Relaxed structures: Hf2Pd

Films of Hf2Pd with (110) faces were cut to different thicknesses. Each has the bulk's composition, and bare surfaces. The in-plane lattice was held at the bulk's, and all atoms relaxed.

The (110) surface of Hf2Pd (I4/mmm), 4.6 Å film, relaxed in PBEsol (GPAW):
6
Lattice="4.6124 0 0 -2.3062 5.3166 0 0 0 15.3016" pbc="T T F"
Pd 2.306 0 6.551
Hf 0 1.623 6.619
Hf 2.306 3.694 6.619
Hf 2.306 1.623 8.682
Hf 0 3.694 8.682
Pd 0 0 8.751

The (110) surface of Hf2Pd (I4/mmm), 6.9 Å film, relaxed in PBEsol (GPAW):
9
Lattice="4.6124 0 0 -2.3062 5.3166 0 0 0 17.6031" pbc="T T F"
Pd 2.306 0 6.598
Hf 0 1.6 6.57
Hf 2.306 3.716 6.57
Pd 0 0 8.802
Hf 2.306 1.712 8.802
Hf 0 3.604 8.802
Pd 2.306 0 11.005
Hf 0 1.6 11.033
Hf 2.306 3.716 11.033

The (110) surface of Hf2Pd (I4/mmm), 9.2 Å film, relaxed in PBEsol (GPAW):
12
Lattice="4.6124 0 0 -2.3062 5.3166 0 0 0 19.9047" pbc="T T F"
Pd 2.306 0 6.544
Hf 0 1.59 6.592
Hf 2.306 3.727 6.592
Pd 0 0 8.797
Hf 2.306 1.699 8.771
Hf 0 3.618 8.771
Pd 2.306 0 11.107
Hf 0 1.699 11.134
Hf 2.306 3.618 11.134
Hf 2.306 1.59 13.312
Hf 0 3.727 13.312
Pd 0 0 13.361

The (110) surface of Hf2Pd (I4/mmm), 11.5 Å film, relaxed in PBEsol (GPAW):
15
Lattice="4.6124 0 0 -2.3062 5.3166 0 0 0 22.2062" pbc="T T F"
Pd 2.306 0 6.551
Hf 0 1.595 6.595
Hf 2.306 3.722 6.595
Pd 0 0 8.779
Hf 2.306 1.694 8.782
Hf 0 3.622 8.782
Pd 2.306 0 11.103
Hf 0 1.684 11.103
Hf 2.306 3.633 11.103
Pd 0 0 13.427
Hf 2.306 1.694 13.425
Hf 0 3.622 13.425
Hf 0 1.595 15.611
Hf 2.306 3.722 15.611
Pd 2.306 0 15.655
